Relaxed structures: In

In pure In, every In atom was replaced by Sb or Bi. Each began in the structure of In, and the atoms and the lattice relaxed within its symmetry.

In (I4/mmm), relaxed in mBEEF (VASP):
{"group": "I4/mmm", "cell": {"a": 3.207, "c": 5.044}, "sites": [["In", "2a", 0, 0, 0]]}

In (I4/mmm), relaxed in r2SCAN (GPAW):
{"group": "I4/mmm", "cell": {"a": 3.202, "c": 5.065}, "sites": [["In", "2a", 0, 0, 0]]}

Sb (I4/mmm), unstable to distortion according to a learned potential, relaxed in PBEsol (VASP):
{"group": "I4/mmm", "cell": {"a": 3.168, "c": 5.246}, "sites": [["Sb", "2a", 0, 0, 0]]}

Sb (I4/mmm), unstable to distortion according to a learned potential, relaxed in mBEEF (VASP):
{"group": "I4/mmm", "cell": {"a": 3.158, "c": 5.202}, "sites": [["Sb", "2a", 0, 0, 0]]}

Sb (I4/mmm), unstable to distortion according to a learned potential, relaxed in r2SCAN (GPAW) (doubtful: it relaxed to a cell whose proportions differ from the given one's by over 8%):
{"group": "I4/mmm", "cell": {"a": 3.122, "c": 5.694}, "sites": [["Sb", "2a", 0, 0, 0]]}

Bi (I4/mmm), unstable to distortion according to a learned potential, relaxed in PBEsol (VASP):
{"group": "I4/mmm", "cell": {"a": 3.403, "c": 5.215}, "sites": [["Bi", "2a", 0, 0, 0]]}

Bi (I4/mmm), unstable to distortion according to a learned potential, relaxed in mBEEF (VASP) (doubtful: it relaxed to a cell whose proportions differ from the given one's by over 8%):
{"group": "I4/mmm", "cell": {"a": 3.324, "c": 5.519}, "sites": [["Bi", "2a", 0, 0, 0]]}

Bi (I4/mmm), unstable to distortion according to a learned potential, relaxed in r2SCAN (GPAW) (doubtful: it relaxed to a cell whose proportions differ from the given one's by over 8%):
{"group": "I4/mmm", "cell": {"a": 3.313, "c": 5.81}, "sites": [["Bi", "2a", 0, 0, 0]]}
